Relaxed structures: LaMn3Ge2

Films of LaMn3Ge2 with (10-10) faces were cut to different thicknesses. Each has the bulk's composition, and bare surfaces. Indices refer to the conventional cell of the ordered crystal (P63/mmc). The in-plane lattice was held at the bulk's, and all atoms relaxed.

The (10-10) surface of LaMn3Ge2 (P63/mmc), 3.5 Å film, spin-polarized, relaxed in PBEsol:
12
Lattice="4.0336 0 0 0 14.1434 0 0 0 15.3294" pbc="T T F"
Mn 0 1.294 6.376
Mn 0 5.778 6.376
Ge 0 8.278 6.524
Ge 0 12.937 6.524
La 2.017 10.608 7.147
Mn 2.017 0 7.665
Mn 2.017 7.072 7.665
La 2.017 3.536 8.183
Ge 0 1.206 8.805
Ge 0 5.865 8.805
Mn 0 8.366 8.953
Mn 0 12.849 8.953

The (10-10) surface of LaMn3Ge2 (P63/mmc), 3.5 Å film, spin-polarized, relaxed in r2SCAN:
12
Lattice="4.3034 0 0 0 14.2518 0 0 0 15.3294" pbc="T T F"
Mn 0 1.301 6.281
Mn 0 5.825 6.281
Ge 0 8.401 6.52
Ge 0 12.977 6.52
La 2.152 10.689 7.04
Mn 2.152 0 7.665
Mn 2.152 7.126 7.665
La 2.152 3.563 8.29
Ge 0 1.275 8.81
Ge 0 5.851 8.81
Mn 0 8.427 9.048
Mn 0 12.951 9.048

The (10-10) surface of LaMn3Ge2 (P63/mmc), 7.0 Å film, spin-polarized, relaxed in PBEsol (doubtful):
24
Lattice="4.0336 0 0 0 14.1434 0 0 0 18.8234" pbc="T T F"
La 2.017 10.608 6.396
Ge 0 8.252 6.54
Ge 0 12.963 6.54
Mn 2.017 7.314 7.521
Mn 2.017 13.902 7.521
Mn 0 0.961 7.725
La 2.017 3.536 7.726
Mn 0 6.111 7.725
Ge 2.017 9.243 9.067
Ge 2.017 11.972 9.067
Mn 0 7.777 9.26
Mn 0 13.438 9.26
Mn 2.017 0.705 9.563
Mn 2.017 6.367 9.563
Ge 0 2.172 9.756
Ge 0 4.9 9.756
Mn 2.017 8.033 11.098
La 0 10.608 11.097
Mn 2.017 13.182 11.098
Mn 0 0.242 11.303
Mn 0 6.83 11.303
Ge 2.017 1.18 12.284
Ge 2.017 5.892 12.284
La 0 3.536 12.427

The (10-10) surface of LaMn3Ge2 (P63/mmc), 10.5 Å film, spin-polarized, relaxed in PBEsol (doubtful):
36
Lattice="4.0336 0 0 0 14.1434 0 0 0 22.3175" pbc="T T F"
Mn 0 1.071 6.306
Mn 0 6.001 6.306
Ge 0 8.397 6.556
Ge 0 12.819 6.556
La 2.017 10.608 7.5
La 2.017 3.536 7.605
Mn 2.017 7.081 7.628
Mn 2.017 14.134 7.628
Ge 0 1.489 8.757
Ge 0 5.583 8.757
Mn 0 7.999 8.871
Mn 0 13.216 8.871
Mn 2.017 0.742 9.968
Mn 2.017 6.33 9.968
Ge 2.017 8.745 9.977
Ge 2.017 12.47 9.977
La 0 3.536 11.08
Mn 0 0 11.159
Mn 0 7.072 11.159
La 0 10.608 11.238
Ge 2.017 1.673 12.34
Ge 2.017 5.399 12.34
Mn 2.017 7.814 12.349
Mn 2.017 13.401 12.349
Mn 0 0.927 13.447
Mn 0 6.144 13.447
Ge 0 8.561 13.56
Ge 0 12.654 13.56
Mn 2.017 0.009 14.689
Mn 2.017 7.062 14.689
La 2.017 10.608 14.712
La 2.017 3.536 14.817
Ge 0 1.325 15.762
Ge 0 5.747 15.762
Mn 0 8.143 16.011
Mn 0 13.072 16.011
